Relaxed structures: Pb3ZrTi2O9

Biaxial strain was applied to Pb3ZrTi2O9 in the (001) plane. Positive strain is tensile. Indices refer to the conventional cell of the ordered crystal (Pm). On the tetragonal axes of the simpler crystal in which Ti and Zr aren't told apart, (001) is of the type {101}. The atoms and the rest of the lattice relaxed, so that the only stress is the imposed one.

Pb3ZrTi2O9 (Pm), +0.75% biaxial strain in the (001) plane, relaxed in PBEsol (GPAW):
{"group": "Pm", "cell": {"a": 5.831, "b": 3.992, "c": 8.885, "beta": 105.71}, "sites": [["O", "1a", 0.1654, 0, 0.3301], ["O", "1a", 0.4966, 0, 0.009], ["O", "1a", 0.8092, 0, 0.6643], ["O", "1b", 0.0061, 0.5, 0.4912], ["O", "1b", 0.186, 0.5, 0.847], ["O", "1b", 0.3258, 0.5, 0.1674], ["O", "1b", 0.5025, 0.5, 0.5022], ["O", "1b", 0.6511, 0.5, 0.8377], ["O", "1b", 0.8227, 0.5, 0.1697], ["Pb", "1a", 0.0933, 0, 0.0425], ["Pb", "1a", 0.4135, 0, 0.7125], ["Pb", "1a", 0.7607, 0, 0.348], ["Ti", "1b", 0.2269, 0.5, 0.3592], ["Ti", "1b", 0.5405, 0.5, 0.0228], ["Zr", "1b", 0.8802, 0.5, 0.6867]]}

Pb3ZrTi2O9 (Pm), +1.5% biaxial strain in the (001) plane, relaxed in PBEsol (GPAW) (doubtful):
{"group": "Pm", "cell": {"a": 5.872, "b": 4.022, "c": 8.847, "beta": 105.86}, "sites": [["O", "1a", 0.1655, 0, 0.3311], ["O", "1a", 0.4953, 0, 0.0099], ["O", "1a", 0.8106, 0, 0.6673], ["O", "1b", 0.0067, 0.5, 0.4916], ["O", "1b", 0.1842, 0.5, 0.8473], ["O", "1b", 0.3244, 0.5, 0.1677], ["O", "1b", 0.5019, 0.5, 0.5031], ["O", "1b", 0.6488, 0.5, 0.8373], ["O", "1b", 0.8195, 0.5, 0.1698], ["Pb", "1a", 0.0968, 0, 0.0411], ["Pb", "1a", 0.4161, 0, 0.7106], ["Pb", "1a", 0.7642, 0, 0.3459], ["Ti", "1b", 0.2274, 0.5, 0.3594], ["Ti", "1b", 0.5391, 0.5, 0.0219], ["Zr", "1b", 0.8797, 0.5, 0.6862]]}

Pb3ZrTi2O9 (Pm), +2.25% biaxial strain in the (001) plane, relaxed in PBEsol (GPAW) (doubtful):
{"group": "Pm", "cell": {"a": 5.915, "b": 4.051, "c": 8.805, "beta": 105.84}, "sites": [["O", "1a", 0.1661, 0, 0.3321], ["O", "1a", 0.4934, 0, 0.01], ["O", "1a", 0.8119, 0, 0.6692], ["O", "1b", 0.0073, 0.5, 0.4918], ["O", "1b", 0.1818, 0.5, 0.8473], ["O", "1b", 0.3224, 0.5, 0.1676], ["O", "1b", 0.5019, 0.5, 0.5034], ["O", "1b", 0.6463, 0.5, 0.8367], ["O", "1b", 0.8152, 0.5, 0.1696], ["Pb", "1a", 0.1002, 0, 0.0401], ["Pb", "1a", 0.4193, 0, 0.7098], ["Pb", "1a", 0.7687, 0, 0.3448], ["Ti", "1b", 0.2289, 0.5, 0.3602], ["Ti", "1b", 0.5375, 0.5, 0.0216], ["Zr", "1b", 0.8795, 0.5, 0.6862]]}

Pb3ZrTi2O9 (Pm), +2.25% biaxial strain in the (001) plane, other dimensions held, relaxed in PBEsol (GPAW):
{"group": "Pm", "cell": {"a": 5.918, "b": 4.051, "c": 8.947, "beta": 105.81}, "sites": [["O", "1a", 0.1656, 0, 0.3305], ["O", "1a", 0.4915, 0, 0.0076], ["O", "1a", 0.8117, 0, 0.6679], ["O", "1b", 0.0078, 0.5, 0.4915], ["O", "1b", 0.18, 0.5, 0.8457], ["O", "1b", 0.3214, 0.5, 0.1672], ["O", "1b", 0.502, 0.5, 0.5013], ["O", "1b", 0.6475, 0.5, 0.8373], ["O", "1b", 0.8114, 0.5, 0.1684], ["Pb", "1a", 0.1006, 0, 0.0427], ["Pb", "1a", 0.4211, 0, 0.7152], ["Pb", "1a", 0.7717, 0, 0.3475], ["Ti", "1b", 0.2307, 0.5, 0.3604], ["Ti", "1b", 0.5372, 0.5, 0.0214], ["Zr", "1b", 0.8801, 0.5, 0.6857]]}
